Relaxed structures: In7GaAs6Sb2

The amount of Hg in In7GaAs6Sb2 was varied, by putting it in place of one In atom (site 4 of 7) in cells of 32 and 16 atoms. In each cell the atoms and the lattice relaxed.

In7GaAs6Sb2 (Pm), relaxed in vdW-DF3-opt1 (Quantum ESPRESSO):
{"group": "Pm", "cell": {"a": 10.67, "b": 4.36, "c": 10.691, "beta": 109.51}, "sites": [["As", "1a", 0.2438, 0, 0.7464], ["As", "1a", 0.5137, 0, 0.5022], ["As", "1b", 0.1429, 0.5, 0.3876], ["As", "1b", 0.3763, 0.5, 0.1248], ["As", "1b", 0.612, 0.5, 0.8674], ["As", "1b", 0.86, 0.5, 0.6123], ["Ga", "1a", 0.7479, 0, 0.5081], ["In", "1a", 0.0188, 0, 0.2667], ["In", "1a", 0.2578, 0, 0.9979], ["In", "1a", 0.491, 0, 0.7424], ["In", "1b", 0.1165, 0.5, 0.6267], ["In", "1b", 0.3894, 0.5, 0.378], ["In", "1b", 0.6209, 0.5, 0.118], ["In", "1b", 0.8568, 0.5, 0.8591], ["Sb", "1a", 0.7555, 0, 0.2638], ["Sb", "1a", 0.9965, 0, 0.9985]]}

In7GaAs6Sb2 (Pm), relaxed in r2SCAN+D3(BJ)+SOC (our DFT code):
{"group": "Pm", "cell": {"a": 10.618, "b": 4.337, "c": 10.64, "beta": 109.47}, "sites": [["As", "1a", 0.2438, 0, 0.7463], ["As", "1a", 0.514, 0, 0.5022], ["As", "1b", 0.1433, 0.5, 0.3878], ["As", "1b", 0.3763, 0.5, 0.1248], ["As", "1b", 0.6115, 0.5, 0.8671], ["As", "1b", 0.8599, 0.5, 0.6122], ["Ga", "1a", 0.7479, 0, 0.5085], ["In", "1a", 0.0192, 0, 0.2672], ["In", "1a", 0.2582, 0, 0.9979], ["In", "1a", 0.4908, 0, 0.7422], ["In", "1b", 0.1166, 0.5, 0.6267], ["In", "1b", 0.3896, 0.5, 0.3781], ["In", "1b", 0.6205, 0.5, 0.1176], ["In", "1b", 0.8562, 0.5, 0.8588], ["Sb", "1a", 0.7555, 0, 0.2641], ["Sb", "1a", 0.9966, 0, 0.9985]]}

Hg substituting for In (site 4 of 7) in In7GaAs6Sb2 (Pm), 7.14% Hg, relaxed in r2SCAN (our DFT code):
32
Lattice="0 8.622 0 3.5389 0 -10.0935 -10.7349 -4.311 -0.0419" pbc="T T T"
Sb 3.529 0.004 -10.083
Sb 3.529 4.307 -10.083
In -6.183 -2.156 -8.66
As -3.541 -2.156 -8.703
In -6.175 2.156 -8.679
As -3.532 2.156 -8.75
Ga -2.843 0.016 -7.551
Sb -0.189 0.002 -7.628
Ga -2.843 4.295 -7.551
Sb -0.189 4.309 -7.628
As -7.158 -2.156 -6.212
As -7.16 2.156 -6.237
In 0.934 2.156 -6.216
In 0.934 6.467 -6.212
As -3.576 -0.007 -5.215
As -3.576 4.318 -5.215
In -6.201 0.01 -4.994
In -6.201 4.301 -4.994
In -2.702 2.156 -3.967
Hg -2.673 6.467 -3.959
As -0.025 2.156 -3.779
As -0.019 6.467 -3.79
In -9.765 0.018 -2.657
In -9.765 4.293 -2.657
As -7.129 -0.017 -2.507
As -7.129 4.328 -2.507
As -3.641 2.156 -1.461
As -3.648 6.467 -1.474
In -6.269 -2.156 -1.181
In -6.294 2.156 -1.236
In -2.816 -0.021 -0.189
In -2.816 4.332 -0.189

Hg substituting for In (site 4 of 7) in In7GaAs6Sb2 (Pm), 7.14% Hg, relaxed in PBEsol (our DFT code):
32
Lattice="0 8.5836 0 3.5238 0 -10.0526 -10.7002 -4.2918 -0.0456" pbc="T T T"
Sb 3.513 0.005 -10.045
Sb 3.513 4.287 -10.045
As -3.528 -2.146 -8.672
As -3.523 2.146 -8.717
In -6.162 -2.146 -8.628
In -6.156 2.146 -8.648
Sb -0.193 0.002 -7.598
Sb -0.193 4.29 -7.598
Ga -2.841 0.016 -7.525
Ga -2.841 4.276 -7.525
As -7.136 -2.146 -6.19
As -7.14 2.146 -6.215
In 0.931 2.146 -6.192
In 0.93 6.438 -6.186
As -3.562 -0.018 -5.187
As -3.562 4.309 -5.187
In -6.18 0.011 -4.976
In -6.18 4.28 -4.976
In -2.697 2.146 -3.953
Hg -2.668 6.438 -3.942
As -0.031 2.146 -3.763
As -0.038 6.438 -3.774
In -9.733 0.019 -2.655
In -9.733 4.273 -2.655
As -7.108 -0.017 -2.499
As -7.108 4.309 -2.499
As -3.63 2.146 -1.455
As -3.633 6.438 -1.479
In -6.248 -2.146 -1.178
In -6.274 2.146 -1.233
In -2.806 -0.022 -0.189
In -2.806 4.314 -0.189

Hg substituting for In (site 4 of 7) in In7GaAs6Sb2 (Pm), 7.14% Hg, relaxed in vdW-DF3-opt1 (Quantum ESPRESSO):
32
Lattice="0 8.614 0 3.5389 0 -10.0979 -10.7437 -4.307 -0.045" pbc="T T T"
Sb 3.527 0.005 -10.089
Sb 3.527 4.302 -10.089
As -3.537 2.153 -8.762
In -6.191 -2.153 -8.667
As -3.546 -2.153 -8.709
In -6.181 2.153 -8.691
Ga -2.849 0.017 -7.561
Sb -0.194 0.002 -7.632
Ga -2.849 4.29 -7.561
Sb -0.194 4.305 -7.632
As -7.169 -2.153 -6.219
As -7.17 2.153 -6.248
In 0.931 2.154 -6.219
In 0.933 6.46 -6.217
As -3.58 -0.012 -5.216
As -3.58 4.319 -5.216
In -6.208 0.012 -4.997
In -6.208 4.295 -4.997
In -2.707 2.154 -3.968
Hg -2.67 6.46 -3.963
As -0.031 2.153 -3.778
As -0.026 6.46 -3.79
In -9.771 0.017 -2.659
In -9.771 4.29 -2.659
As -7.135 -0.019 -2.509
As -7.135 4.326 -2.509
As -3.643 2.153 -1.46
As -3.647 6.46 -1.482
In -6.272 -2.153 -1.177
In -6.298 2.153 -1.24
In -2.815 -0.022 -0.185
In -2.815 4.329 -0.185

Hg substituting for In (site 4 of 7) in In7GaAs6Sb2 (Pm), 7.14% Hg, relaxed in r2SCAN+D3(BJ)+SOC (our DFT code):
32
Lattice="0 8.5747 0 3.5148 0 -10.0343 -10.6753 -4.2873 -0.0463" pbc="T T T"
Sb 3.505 0.006 -10.022
Sb 3.505 4.281 -10.022
As -3.52 -2.144 -8.653
As -3.515 2.144 -8.696
In -6.15 -2.144 -8.609
In -6.146 2.144 -8.63
Sb -0.19 0.001 -7.588
Sb -0.19 4.286 -7.588
Ga -2.831 0.015 -7.51
Ga -2.831 4.273 -7.51
As -7.119 -2.144 -6.174
As -7.123 2.144 -6.199
In 0.929 2.144 -6.185
In 0.926 6.431 -6.178
As -3.554 -0.013 -5.182
As -3.554 4.3 -5.182
In -6.166 0.01 -4.963
In -6.166 4.277 -4.963
In -2.689 2.144 -3.95
Hg -2.659 6.431 -3.944
As -0.029 2.144 -3.758
As -0.033 6.431 -3.767
In -9.714 0.019 -2.65
In -9.714 4.269 -2.65
As -7.094 -0.016 -2.491
As -7.094 4.303 -2.491
As -3.624 2.144 -1.457
As -3.627 6.431 -1.478
In -6.236 -2.144 -1.176
In -6.263 2.144 -1.227
In -2.8 -0.022 -0.198
In -2.8 4.309 -0.198

Hg substituting for In (site 4 of 7) in In7GaAs6Sb2 (Pm), 7.14% Hg, relaxed in HSE06 (our DFT code):
32
Lattice="0 8.6428 0 3.5284 0 -10.0936 -10.7082 -4.3214 -0.0437" pbc="T T T"
Sb 3.523 0.004 -10.08
Sb 3.523 4.318 -10.08
As -3.527 2.161 -8.752
In -6.178 -2.161 -8.674
As -3.533 -2.161 -8.708
In -6.172 2.161 -8.689
Ga -2.836 0.016 -7.552
Sb -0.178 0.003 -7.623
Ga -2.836 4.306 -7.552
Sb -0.178 4.318 -7.623
As -7.136 -2.161 -6.217
As -7.143 2.161 -6.239
In 0.93 2.161 -6.225
In 0.925 6.482 -6.222
As -3.565 -0.006 -5.205
As -3.565 4.328 -5.205
In -6.192 0.011 -5
In -6.192 4.311 -5
In -2.698 2.161 -3.967
Hg -2.675 6.482 -3.961
As -0.021 2.161 -3.781
As -0.018 6.482 -3.79
In -9.749 0.019 -2.661
In -9.749 4.303 -2.661
As -7.112 -0.015 -2.507
As -7.112 4.336 -2.507
As -3.627 2.161 -1.452
As -3.633 6.482 -1.464
In -6.258 -2.161 -1.188
In -6.28 2.161 -1.238
In -2.808 -0.021 -0.187
In -2.808 4.342 -0.187

Hg substituting for In (site 4 of 7) in In7GaAs6Sb2 (Pm), 14.3% Hg, relaxed in r2SCAN (our DFT code):
16
Lattice="0 4.2838 0 -3.5058 0 10.1206 10.7477 0 0.0816" pbc="T T T"
Sb 10.735 0 0.086
As 3.66 2.142 1.411
In 1.015 2.142 1.468
Ga 4.343 0 2.599
Sb 7.009 0 2.555
As 0.047 2.142 3.92
In 8.153 2.142 4.003
As 3.643 0 4.942
In 1.02 0 5.155
Hg 4.534 2.142 6.21
As 7.2 2.142 6.428
In -2.523 0 7.497
As 0.113 0 7.655
As 3.601 2.142 8.722
In 0.968 2.142 8.959
In 4.417 0 10.008

Hg substituting for In (site 4 of 7) in In7GaAs6Sb2 (Pm), 14.3% Hg, relaxed in PBEsol (our DFT code):
16
Lattice="0 4.2827 0 -3.5142 0 10.0552 10.6917 0 0.0527" pbc="T T T"
In 1.006 2.141 1.449
As 3.643 2.141 1.402
Sb 6.973 0 2.518
Ga 4.318 0 2.579
As 0.043 2.141 3.894
In 8.103 2.141 3.937
As 3.622 0 4.923
In 1.007 0 5.118
Hg 4.489 2.141 6.152
As 7.127 2.141 6.352
In -2.537 0 7.434
As 0.09 0 7.601
As 3.557 2.141 8.635
In 0.934 2.141 8.899
In 4.366 0 9.918
Sb 7.164 0 10.106

Hg substituting for In (site 4 of 7) in In7GaAs6Sb2 (Pm), 14.3% Hg, relaxed in vdW-DF3-opt1 (Quantum ESPRESSO):
16
Lattice="0 4.2839 0 -3.5086 0 10.1219 10.7461 0 0.0781" pbc="T T T"
Sb 10.731 0 0.079
As 3.66 2.142 1.407
In 1.012 2.142 1.462
Ga 4.342 0 2.594
Sb 7.008 0 2.555
As 0.044 2.142 3.918
In 8.147 2.142 3.998
As 3.644 0 4.946
In 1.019 0 5.155
Hg 4.53 2.142 6.211
As 7.189 2.142 6.427
In -2.523 0 7.499
As 0.114 0 7.655
As 3.602 2.142 8.716
In 0.966 2.142 8.963
In 4.414 0 10.015

Hg substituting for In (site 4 of 7) in In7GaAs6Sb2 (Pm), 14.3% Hg, relaxed in r2SCAN+D3(BJ)+SOC (our DFT code):
16
Lattice="0 4.2683 0 -3.505 0 10.049 10.6814 0 0.0589" pbc="T T T"
Sb 10.667 0 0.062
As 3.639 2.134 1.403
In 1.007 2.134 1.456
Sb 6.968 0 2.516
Ga 4.318 0 2.578
As 0.043 2.134 3.895
In 8.096 2.134 3.943
As 3.617 0 4.909
In 1.008 0 5.122
Hg 4.495 2.134 6.15
As 7.131 2.134 6.353
In -2.532 0 7.436
As 0.091 0 7.6
As 3.556 2.134 8.632
In 0.939 2.134 8.896
In 4.367 0 9.911

Hg substituting for In (site 4 of 7) in In7GaAs6Sb2 (Pm), 14.3% Hg, relaxed in HSE06 (our DFT code):
16
Lattice="0 4.2399 0 -3.5217 0 10.1602 10.7981 0 0.0825" pbc="T T T"
As 3.668 2.12 1.401
In 1.028 2.12 1.471
Ga 4.357 0 2.616
Sb 7.029 0 2.556
As 0.046 2.12 3.915
In 8.214 2.12 4.045
As 3.641 0 4.959
In 1.024 0 5.178
Hg 4.575 2.12 6.268
As 7.234 2.12 6.446
In -2.52 0 7.532
As 0.11 0 7.673
As 3.607 2.12 8.763
In 0.982 2.12 8.991
In 4.443 0 10.059
Sb 7.252 0 10.228
